Relaxed structures: Sn4Ge4Te9S3

In Sn4Ge4Te9S3, every Ge atom was replaced by Si or Ti. Each began in the structure of Sn4Ge4Te9S3, and the atoms and the lattice relaxed within its symmetry.

Sn4Si4Te9S3 (P1), held on the lattice of Sn4Ge4Te9S3, relaxed in rVV10 (doubtful: the result may have an error that comes from the set-up or the analysis):
20
Lattice="-7.7712 -0.0002 0 0.0946 0.0159 10.6923 1.9288 7.7972 0.0087" pbc="T T T"
S -4.947 4.55 0.031
Sn 0.377 5.657 0.881
Te -7.445 0.416 1.836
Si -4.363 3.931 2.005
Te -3.414 1.486 2.079
Te -2.464 5.384 3.079
Si -5.339 0.053 3.179
Te -6.387 4.28 3.46
Sn -0.521 1.824 4.426
S -5.827 0.658 5.19
Te -0.071 6.999 5.3
Sn -5.11 6.021 6.246
Te 0.7 3.517 7.229
Te -3.303 2.487 7.629
Si -2.426 0.022 7.666
Si -1.347 3.898 8.672
Te -2.337 6.345 8.81
Te 1.714 7.416 8.83
Sn -6.102 2.148 9.816
S -0.795 3.241 10.639
